Tetragonal Mo2ZrTiN4 from first principles

Mo2ZrTiN4 was built from Hf2ZrTiN4 (P4mm; itself made from ZrN by substitution) by replacing Hf by Mo.

Method
r2SCAN: meta-GGA DFT (our DFT code), gave the structure
PBEsol: plane-wave DFT (our DFT code), relaxed for itself
SevenNet-l3i5: machine-learned potential, relaxed for itself

Computing times, on virtual CPUs of a shared Intel Xeon (Granite Rapids) server
Method | k-points | One run
r2SCAN (our DFT code) | 13×13×5 | 2 min on 1 CPU
r2SCAN (GPAW) | 13×13×5 | not given
PBEsol (our DFT code) | 13×13×5 | 90 s on 1 CPU
r2SCAN+SOC (our DFT code) | 13×13×5 | 9.9 min on 1 CPU
SevenNet-l3i5 | n/a | 1.2 s on 1 CPU
One run is the wall time to compute the 8-atom cell from scratch, at fixed geometry with those k-points, plus any analysis of its bands, orbitals and charges, which differs between methods.

A machine-learned potential finds that this structure, once disturbed, distorts and gains at least 46 meV per atom. The density of states is a broadened average over interpolated bands, and can be 20% or more from the value at the Fermi level itself.

Properties
Property | Method and value
Formation energy (eV/atom) | r2SCAN gives −1.037, PBEsol gives −1.072, SevenNet-l3i5 gives −0.903
Volume per atom (Å³) | r2SCAN gives 10.44, PBEsol gives 10.21, SevenNet-l3i5 gives 10.63
Density of states at E_F (states/eV per atom) | r2SCAN gives 0.61, PBEsol gives 0.62
Highest phonon at Γ (cm⁻¹) | PBEsol gives 625, SevenNet-l3i5 gives 671

It has no band gap in r2SCAN, and the states at the Fermi level are mainly Mo d.

Stability
At 0 K, PBEsol finds it unstable, with imaginary vibration at the zone centre (down to 133i cm⁻¹).

Structure
Tetragonal, P4mm (No. 99), with a = 3.050 Å, c = 8.976 Å
N 1a (0, 0, 0.990), 1b (1/2, 1/2, 0.256), 1a (0, 0, 0.483), 1b (1/2, 1/2, 0.774)
Ti 1a (0, 0, 0.233)
Zr 1b (1/2, 1/2, 0.509)
Mo 1a (0, 0, 0.737), 1b (1/2, 1/2, 0.017)